Monoclinic AsI5 from first principles

AsI5 was modelled from AsBr5 (C2/m; itself made from PCl5 by substitution) by replacing Br by I.

How was it computed?
VASP relaxed the cell in r2SCAN+D3(BJ), with PBE PAW potentials (As, I), a 450 eV cutoff, Gaussian smearing of 0.1 eV. That geometry also served for PBEsol+D3 (GPAW). A copy was also relaxed with rev-vdW-DF2 (VASP).

Computing times, on virtual CPUs of a shared AMD EPYC server
Method | k-points | One run
r2SCAN+D3(BJ) (VASP) | 4×4×4 | not given
r2SCAN+D3(BJ) (GPAW) | 4×4×4 | 12 min on 8 CPUs
rev-vdW-DF2 (VASP) | 4×4×4 | not given
PBEsol+D3 (GPAW) | 4×4×4 | 4.2 min on 8 CPUs
r2SCAN (VASP) | 4×4×4 | not given
HSE06+D3(BJ) (VASP) | 2×2×2 | not given
N12-SX (VASP) | 2×2×2 | not given
One run is the wall time to compute the 18-atom cell from scratch, at fixed geometry with those k-points, plus any analysis of its bands, orbitals and charges, which differs between methods.

An atom moved by 1.2 Å as the cell relaxed, so its bonds may not be those that it was built with. The cell's proportions changed by 30% as it relaxed. A machine-learned potential finds that this structure, once disturbed, distorts and gains at least 44 meV per atom. The formation energy's elemental references include the I2 molecule. The density of states is a broadened average over interpolated bands, and can be 20% or more from the value at the Fermi level itself.

What does the calculation predict?
Property | Method and value
Formation energy (eV/atom) | r2SCAN+D3(BJ) gives −0.303, rev-vdW-DF2 gives −0.349
Volume per atom (Å³) | r2SCAN+D3(BJ) gives 42.57, rev-vdW-DF2 gives 41.37
Density of states within 0.4 eV of E_F (states/eV per atom) | r2SCAN+D3(BJ) gives 0.32, rev-vdW-DF2 gives 0.50, PBEsol+D3 gives 0.42

It has no band gap in r2SCAN+D3(BJ), and the states at the Fermi level are mainly I p.

Where are the atoms?
The crystal is monoclinic, C2/m (No. 12), with a = 21.895 Å, b = 8.097 Å, c = 9.486 Å, β = 114.3°. Its sites are As 4i (0.7381, 0, 0.258), 2d (0, 1/2, 1/2); I 4i (0.3611, 0, 0.292), 8j (0.0133, 0.257, 0.298), 4i (0.1401, 0, 0.710), 8j (0.1772, 0.253, 0.094), 4i (0.2983, 0, 0.503), 2a (0, 0, 0).